Pb2NbZrO6 (P4/mmm)

Pb2NbZrO6 was modelled from Pb2HfZrO6 (P4/mmm; itself made from PbZrO3 by substitution) by replacing Hf by Nb.

We optimised the atoms and lattice with plane-wave PBEsol in VASP, keeping the symmetry. For comparison we relaxed it with the machine-learned potential MACE-MPA-0.

Computing times, on virtual CPUs of a shared server
Method | k-points | One run
PBEsol (VASP) | 8×8×4 | 3.7 min on 1 CPU
MACE-MPA-0 | n/a | under 1 s on 1 CPU
One run is the wall time to compute the 10-atom cell from scratch, at fixed geometry with those k-points, plus any analysis of its bands, orbitals and charges, which differs between methods.

A machine-learned potential finds that this structure, once disturbed, distorts and gains at least 20 meV per atom. The density of states is a broadened average over interpolated bands, and can be 20% or more from the value at the Fermi level itself.

The crystal is tetragonal (P4/mmm). Its primitive cell in POSCAR format:
Pb2NbZrO6
1.0
4.0907 0 0
0 4.0907 0
0 0 8.1878
O Zr Nb Pb
6 1 1 2
Direct
0.5 0 0
0 0 0.2435
0 0.5 0
0.5 0 0.5
0 0 0.7565
0 0.5 0.5
0 0 0.5
0 0 0
0.5 0.5 0.2512
0.5 0.5 0.7488

Property | PBEsol | MACE-MPA-0
Formation energy (eV/atom) | −2.298 | −2.308
Volume per atom (Å³) | 13.70 | 14.38
Density of states at E_F (states/eV per atom) | 0.39 | n/a

It has no band gap in PBEsol.

At 0 K, MACE-MPA-0 finds it unstable, with imaginary vibration at the zone centre (down to 123i cm⁻¹).